Relaxed structures: LaCrGe3

The amount of Mn in LaCrGe3 was varied, by putting it in place of one Cr atom in cells of 30 and 20 atoms. In each cell the atoms and the lattice relaxed.

LaCrGe3 (P63/mmc), spin-polarized, relaxed in RPBE (VASP):
{"group": "P6_3/mmc", "cell": {"a": 6.266, "c": 5.823}, "sites": [["Cr", "2a", 0, 0, 0], ["Ge", "6h", 0.1915, 0.3829, 0.25], ["La", "2d", "1/3", "2/3", 0.75]]}

LaCrGe3 (P63/mmc), spin-polarized, relaxed in r2SCAN (VASP) (doubtful):
{"group": "P6_3/mmc", "cell": {"a": 6.182, "c": 5.958}, "sites": [["Cr", "2a", 0, 0, 0], ["Ge", "6h", 0.1943, 0.3886, 0.25], ["La", "2d", "1/3", "2/3", 0.75]]}

Mn substituting for Cr in LaCrGe3 (P63/mmc), 16.7% Mn, spin-polarized, relaxed in PBE (GPAW):
{"group": "R-3", "cell": {"a": 10.763, "c": 17.173}, "sites": [["Cr", "3b", 0, 0, 0.5], ["Cr", "6c", 0, 0, 0.165], ["Cr", "6c", 0, 0, 0.3327], ["Ge", "18f", 0, 0.1909, 0.9176], ["Ge", "18f", 0.0005, 0.1913, 0.5839], ["Ge", "18f", 0.0006, 0.8093, 0.7501], ["La", "18f", 0.0001, 0.666, 0.9164], ["Mn", "3a", 0, 0, 0]]}

Mn substituting for Cr in LaCrGe3 (P63/mmc), 16.7% Mn, spin-polarized, relaxed in r2SCAN (VASP) (doubtful):
{"group": "R-3", "cell": {"a": 10.72, "c": 17.849}, "sites": [["Cr", "3b", 0, 0, 0.5], ["Cr", "6c", 0, 0, 0.1645], ["Cr", "6c", 0, 0, 0.3335], ["Ge", "18f", 0.0005, 0.1965, 0.9166], ["Ge", "18f", 0.0009, 0.1935, 0.2491], ["Ge", "18f", 0.0013, 0.8066, 0.4173], ["La", "18f", 0.0002, 0.3322, 0.0825], ["Mn", "3a", 0, 0, 0]]}

Mn substituting for Cr in LaCrGe3 (P63/mmc), 25% Mn, spin-polarized, relaxed in PBE (GPAW):
{"group": "P-3m1", "cell": {"a": 6.208, "c": 11.443}, "sites": [["Cr", "1b", 0, 0, 0.5], ["Cr", "2c", 0, 0, 0.2473], ["Ge", "6i", 0.1909, 0.3817, 0.1224], ["Ge", "6i", 0.1909, 0.3818, 0.6254], ["La", "2d", "1/3", "2/3", 0.3745], ["La", "2d", "1/3", "2/3", 0.8739], ["Mn", "1a", 0, 0, 0]]}

Mn substituting for Cr in LaCrGe3 (P63/mmc), 25% Mn, spin-polarized, relaxed in RPBE (VASP) (doubtful):
{"group": "P-3m1", "cell": {"a": 6.278, "c": 11.714}, "sites": [["Cr", "1b", 0, 0, 0.5], ["Cr", "2c", 0, 0, 0.2517], ["Ge", "6i", 0.1916, 0.3832, 0.6247], ["Ge", "6i", 0.1922, 0.3844, 0.1258], ["La", "2d", "1/3", "2/3", 0.3757], ["La", "2d", "1/3", "2/3", 0.8755], ["Mn", "1a", 0, 0, 0]]}

Mn substituting for Cr in LaCrGe3 (P63/mmc), 25% Mn, spin-polarized, relaxed in r2SCAN (VASP) (doubtful):
{"group": "P-3m1", "cell": {"a": 6.195, "c": 11.919}, "sites": [["Cr", "1b", 0, 0, 0.5], ["Cr", "2c", 0, 0, 0.2487], ["Ge", "6i", 0.1943, 0.3886, 0.6256], ["Ge", "6i", 0.195, 0.39, 0.1264], ["La", "2d", "1/3", "2/3", 0.3757], ["La", "2d", "1/3", "2/3", 0.8771], ["Mn", "1a", 0, 0, 0]]}
